Relaxed structures: Ni3Ga2Al

In Ni3Ga2Al, one Ga atom in 12 was replaced by Si or Zn. All runs used one cell of 36 atoms, in which the atoms and the lattice relaxed.

Ni3Ga2Al (P-3m1), relaxed in r2SCAN:
{"group": "P-3m1", "cell": {"a": 4.057, "c": 4.985}, "sites": [["Al", "1b", 0, 0, 0.5], ["Ga", "2d", "1/3", "2/3", 0.8277], ["Ni", "1a", 0, 0, 0], ["Ni", "2d", "1/3", "2/3", 0.3298]]}

Ni3Ga2Al (P-3m1), relaxed in PBEsol:
{"group": "P-3m1", "cell": {"a": 4.052, "c": 4.979}, "sites": [["Al", "1b", 0, 0, 0.5], ["Ga", "2d", "1/3", "2/3", 0.8277], ["Ni", "1a", 0, 0, 0], ["Ni", "2d", "1/3", "2/3", 0.3293]]}

Ni3Ga2Al (P-3m1), relaxed in r2SCAN+SOC:
{"group": "P-3m1", "cell": {"a": 4.057, "c": 4.986}, "sites": [["Al", "1b", 0, 0, 0.5], ["Ga", "2d", "1/3", "2/3", 0.1723], ["Ni", "1a", 0, 0, 0], ["Ni", "2d", "1/3", "2/3", 0.6702]]}

Ni3Ga2Al (P-3m1), relaxed in HSE06:
{"group": "P-3m1", "cell": {"a": 4.062, "c": 4.996}, "sites": [["Al", "1b", 0, 0, 0.5], ["Ga", "2d", "1/3", "2/3", 0.1691], ["Ni", "1a", 0, 0, 0], ["Ni", "2d", "1/3", "2/3", 0.6659]]}

Si substituting for Ga in Ni3Ga2Al (P-3m1), 1 in 12, relaxed in r2SCAN:
{"group": "P31m", "cell": {"a": 7.018, "c": 9.947}, "sites": [["Al", "3c", 0, 0.6625, 0.2496], ["Al", "3c", 0, 0.6682, 0.7494], ["Ga", "1a", 0, 0, 0.9125], ["Ga", "2b", "1/3", "2/3", 0.414], ["Ga", "2b", "1/3", "2/3", 0.9142], ["Ga", "3c", 0, 0.3329, 0.0869], ["Ga", "3c", 0, 0.3399, 0.5872], ["Ni", "1a", 0, 0, 0.1731], ["Ni", "1a", 0, 0, 0.6546], ["Ni", "2b", "1/3", "2/3", 0.1648], ["Ni", "2b", "1/3", "2/3", 0.6657], ["Ni", "3c", 0, 0.3211, 0.338], ["Ni", "3c", 0, 0.3326, 0.8355], ["Ni", "3c", 0, 0.6693, 0.9997], ["Ni", "3c", 0, 0.6816, 0.4971], ["Si", "1a", 0, 0, 0.4122]]}

Si substituting for Ga in Ni3Ga2Al (P-3m1), 1 in 12, relaxed in PBEsol:
{"group": "P31m", "cell": {"a": 7.01, "c": 9.938}, "sites": [["Al", "3c", 0, 0.662, 0.7505], ["Al", "3c", 0, 0.6683, 0.2506], ["Ga", "1a", 0, 0, 0.0872], ["Ga", "2b", "1/3", "2/3", 0.0859], ["Ga", "2b", "1/3", "2/3", 0.586], ["Ga", "3c", 0, 0.3326, 0.9132], ["Ga", "3c", 0, 0.34, 0.4128], ["Ni", "1a", 0, 0, 0.3456], ["Ni", "1a", 0, 0, 0.8267], ["Ni", "2b", "1/3", "2/3", 0.3345], ["Ni", "2b", "1/3", "2/3", 0.8357], ["Ni", "3c", 0, 0.321, 0.6617], ["Ni", "3c", 0, 0.3326, 0.1642], ["Ni", "3c", 0, 0.669, 0.0003], ["Ni", "3c", 0, 0.6813, 0.5029], ["Si", "1a", 0, 0, 0.5875]]}

Si substituting for Ga in Ni3Ga2Al (P-3m1), 1 in 12, relaxed in r2SCAN+SOC:
{"group": "P31m", "cell": {"a": 7.018, "c": 9.948}, "sites": [["Al", "3c", 0, 0.6625, 0.2496], ["Al", "3c", 0, 0.6681, 0.7494], ["Ga", "1a", 0, 0, 0.9125], ["Ga", "2b", "1/3", "2/3", 0.414], ["Ga", "2b", "1/3", "2/3", 0.9142], ["Ga", "3c", 0, 0.3329, 0.0868], ["Ga", "3c", 0, 0.3399, 0.5872], ["Ni", "1a", 0, 0, 0.173], ["Ni", "1a", 0, 0, 0.6546], ["Ni", "2b", "1/3", "2/3", 0.1648], ["Ni", "2b", "1/3", "2/3", 0.6657], ["Ni", "3c", 0, 0.3211, 0.338], ["Ni", "3c", 0, 0.3325, 0.8355], ["Ni", "3c", 0, 0.6694, 0.9997], ["Ni", "3c", 0, 0.6817, 0.4971], ["Si", "1a", 0, 0, 0.4121]]}

Si substituting for Ga in Ni3Ga2Al (P-3m1), 1 in 12, relaxed in HSE06:
{"group": "P31m", "cell": {"a": 7.025, "c": 9.973}, "sites": [["Al", "3c", 0, 0.3326, 0.2504], ["Al", "3c", 0, 0.3382, 0.7506], ["Ga", "1a", 0, 0, 0.0858], ["Ga", "2b", "1/3", "2/3", 0.0838], ["Ga", "2b", "1/3", "2/3", 0.5839], ["Ga", "3c", 0, 0.6588, 0.4147], ["Ga", "3c", 0, 0.6661, 0.9151], ["Ni", "1a", 0, 0, 0.3427], ["Ni", "1a", 0, 0, 0.825], ["Ni", "2b", "1/3", "2/3", 0.3317], ["Ni", "2b", "1/3", "2/3", 0.8318], ["Ni", "3c", 0, 0.3148, 0.5033], ["Ni", "3c", 0, 0.3292, 0.0002], ["Ni", "3c", 0, 0.669, 0.1673], ["Ni", "3c", 0, 0.6809, 0.6644], ["Si", "1a", 0, 0, 0.5863]]}

Zn substituting for Ga in Ni3Ga2Al (P-3m1), 1 in 12, relaxed in r2SCAN:
{"group": "P31m", "cell": {"a": 7.025, "c": 9.961}, "sites": [["Al", "3c", 0, 0.6656, 0.7499], ["Al", "3c", 0, 0.6698, 0.2514], ["Ga", "1a", 0, 0, 0.9149], ["Ga", "2b", "1/3", "2/3", 0.4137], ["Ga", "2b", "1/3", "2/3", 0.9136], ["Ga", "3c", 0, 0.3284, 0.5842], ["Ga", "3c", 0, 0.3336, 0.0861], ["Ni", "1a", 0, 0, 0.1635], ["Ni", "1a", 0, 0, 0.6693], ["Ni", "2b", "1/3", "2/3", 0.165], ["Ni", "2b", "1/3", "2/3", 0.6642], ["Ni", "3c", 0, 0.3332, 0.8344], ["Ni", "3c", 0, 0.3369, 0.3339], ["Ni", "3c", 0, 0.6609, 0.5011], ["Ni", "3c", 0, 0.6658, 0.0004], ["Zn", "1a", 0, 0, 0.4149]]}

Zn substituting for Ga in Ni3Ga2Al (P-3m1), 1 in 12, relaxed in PBEsol:
{"group": "P31m", "cell": {"a": 7.017, "c": 9.947}, "sites": [["Al", "3c", 0, 0.3297, 0.7484], ["Al", "3c", 0, 0.3344, 0.25], ["Ga", "1a", 0, 0, 0.0851], ["Ga", "2b", "1/3", "2/3", 0.0863], ["Ga", "2b", "1/3", "2/3", 0.5862], ["Ga", "3c", 0, 0.6663, 0.914], ["Ga", "3c", 0, 0.6718, 0.416], ["Ni", "1a", 0, 0, 0.3309], ["Ni", "1a", 0, 0, 0.837], ["Ni", "2b", "1/3", "2/3", 0.336], ["Ni", "2b", "1/3", "2/3", 0.835], ["Ni", "3c", 0, 0.3342, 0.9995], ["Ni", "3c", 0, 0.3392, 0.4988], ["Ni", "3c", 0, 0.6627, 0.666], ["Ni", "3c", 0, 0.6667, 0.1655], ["Zn", "1a", 0, 0, 0.5852]]}

Zn substituting for Ga in Ni3Ga2Al (P-3m1), 1 in 12, relaxed in r2SCAN+SOC:
{"group": "P31m", "cell": {"a": 7.025, "c": 9.962}, "sites": [["Al", "3c", 0, 0.6656, 0.7499], ["Al", "3c", 0, 0.6698, 0.2514], ["Ga", "1a", 0, 0, 0.9149], ["Ga", "2b", "1/3", "2/3", 0.4137], ["Ga", "2b", "1/3", "2/3", 0.9136], ["Ga", "3c", 0, 0.3284, 0.5842], ["Ga", "3c", 0, 0.3336, 0.0861], ["Ni", "1a", 0, 0, 0.1635], ["Ni", "1a", 0, 0, 0.6693], ["Ni", "2b", "1/3", "2/3", 0.165], ["Ni", "2b", "1/3", "2/3", 0.6642], ["Ni", "3c", 0, 0.3332, 0.8345], ["Ni", "3c", 0, 0.3369, 0.334], ["Ni", "3c", 0, 0.6609, 0.5011], ["Ni", "3c", 0, 0.6658, 0.0004], ["Zn", "1a", 0, 0, 0.4149]]}

Zn substituting for Ga in Ni3Ga2Al (P-3m1), 1 in 12, relaxed in HSE06:
{"group": "P31m", "cell": {"a": 7.037, "c": 9.981}, "sites": [["Al", "3c", 0, 0.3297, 0.7486], ["Al", "3c", 0, 0.334, 0.2502], ["Ga", "1a", 0, 0, 0.0836], ["Ga", "2b", "1/3", "2/3", 0.0848], ["Ga", "2b", "1/3", "2/3", 0.5847], ["Ga", "3c", 0, 0.6667, 0.9155], ["Ga", "3c", 0, 0.6723, 0.4173], ["Ni", "1a", 0, 0, 0.3283], ["Ni", "1a", 0, 0, 0.8352], ["Ni", "2b", "1/3", "2/3", 0.3336], ["Ni", "2b", "1/3", "2/3", 0.8331], ["Ni", "3c", 0, 0.3349, 0.9996], ["Ni", "3c", 0, 0.3408, 0.4986], ["Ni", "3c", 0, 0.6616, 0.6684], ["Ni", "3c", 0, 0.6659, 0.1676], ["Zn", "1a", 0, 0, 0.5834]]}
